Relaxed structures: LaScO3

In LaScO3, a fraction x of the Sc atoms was replaced by Y. Every composition used one cell of 20 atoms with 4 of these sites, and the atoms and the lattice relaxed.

LaScO3 (Pnma), relaxed in PBEsol (VASP):
{"group": "Pnma", "cell": {"a": 5.773, "b": 8.047, "c": 5.642}, "sites": [["La", "4c", 0.0465, 0.25, 0.488], ["O", "4c", 0.0346, 0.75, 0.1012], ["O", "8d", 0.2035, 0.554, 0.7036], ["Sc", "4a", 0, 0, 0]]}

LaYO3 (Pnma), relaxed in PBEsol (VASP):
{"group": "Pnma", "cell": {"a": 6.041, "b": 8.467, "c": 5.84}, "sites": [["La", "4c", 0.0502, 0.25, 0.4827], ["O", "4c", 0.0607, 0.75, 0.1315], ["O", "8d", 0.1954, 0.5709, 0.6938], ["Y", "4a", 0, 0, 0]]}
